Computed properties of Pt3Zn3Al2 (R3m)

Pt3Zn3Al2 was derived from Pt3Zn3Sn2 (R3m; itself made from Cu3Sn by substitution) by replacing Sn by Al.

GPAW relaxed the cell in PBEsol, with GPAW's PBE PAW data sets, plane waves to 550 eV, Gaussian smearing of 0.1 eV. A copy was also relaxed with the machine-learned potential PET-OMAD-S.

Computing times, on virtual CPUs of a shared server
Method | k-points | One run
PBEsol (GPAW) | 11×11×11 | 9.9 min on 8 CPUs
PET-OMAD-S | n/a | under 1 s on 1 CPU
One run is the wall time to compute the 8-atom cell from scratch, at fixed geometry with those k-points, plus any analysis of its bands, orbitals and charges, which differs between methods.

The density of states is a broadened average over interpolated bands, and can be 20% or more from the value at the Fermi level itself.

Property | PBEsol | PET-OMAD-S
Formation energy (eV/atom) | −0.435 | −0.460
Volume per atom (Å³) | 15.87 | 15.74
Bulk modulus (GPa) | n/a | 113
Density of states at E_F (states/eV per atom) | 0.29 | n/a

It has no band gap in PBEsol. Local-orbital PBE in the program CP2K has no result, as it failed a test of convergence.

At 0 K, PET-OMAD-S finds a vibration that is very soft or unstable.

data_Pt3Zn3Al2
_symmetry_space_group_name_H-M 'R3m'
_symmetry_Int_Tables_number 160
_cell_length_a 4.125
_cell_length_b 4.125
_cell_length_c 25.85
_cell_angle_alpha 90
_cell_angle_beta 90
_cell_angle_gamma 120
loop_
_atom_site_label
_atom_site_fract_x
_atom_site_fract_y
_atom_site_fract_z
Zn1 0 0 0.3469
Zn2 0 0 0.6224
Zn3 0 0 0.8741
Al1 0 0 0.0504
Al2 0 0 0.4645
Pt1 0 0 0.7422
Pt2 0 0 0.1478
Pt3 0 0 0.2518